Relaxed structures: Hg3Bi2S2Cl8

In Hg3Bi2S2Cl8, a fraction x of the Bi atoms was replaced by Sb. Every composition used one cell of 15 atoms with 2 of these sites, and the atoms and the lattice relaxed.

Hg3BiSbS2Cl8 (Cm), relaxed in rVV10:
{"group": "Cm", "cell": {"a": 13.152, "b": 7.495, "c": 9.297, "beta": 116.94}, "sites": [["Bi", "2a", 0.3667, 0.5, 0.5691], ["Cl", "2a", 0.0522, 0, 0.8526], ["Cl", "2a", 0.4573, 0.5, 0.1451], ["Cl", "4b", 0.0011, 0.2423, 0.4929], ["Cl", "4b", 0.1938, 0.2687, 0.2921], ["Cl", "4b", 0.3083, 0.2345, 0.7172], ["Hg", "2a", 0.4993, 0, 0.0009], ["Hg", "4b", 0.2487, 0.2488, 0.0006], ["S", "2a", 0.1212, 0.5, 0.8663], ["S", "2a", 0.3785, 0, 0.1371], ["Sb", "2a", 0.121, 0, 0.4231]]}

Hg3Sb2S2Cl8 (C2/m), relaxed in rVV10:
{"group": "C2/m", "cell": {"a": 13.12, "b": 7.478, "c": 9.214, "beta": 115.99}, "sites": [["Cl", "4h", 0, 0.2429, 0.5], ["Cl", "4i", 0.0475, 0, 0.8513], ["Cl", "8j", 0.1887, 0.2637, 0.2854], ["Hg", "2b", 0, 0.5, 0], ["Hg", "4e", 0.25, 0.25, 0], ["S", "4i", 0.1229, 0.5, 0.8636], ["Sb", "4i", 0.1222, 0, 0.4186]]}
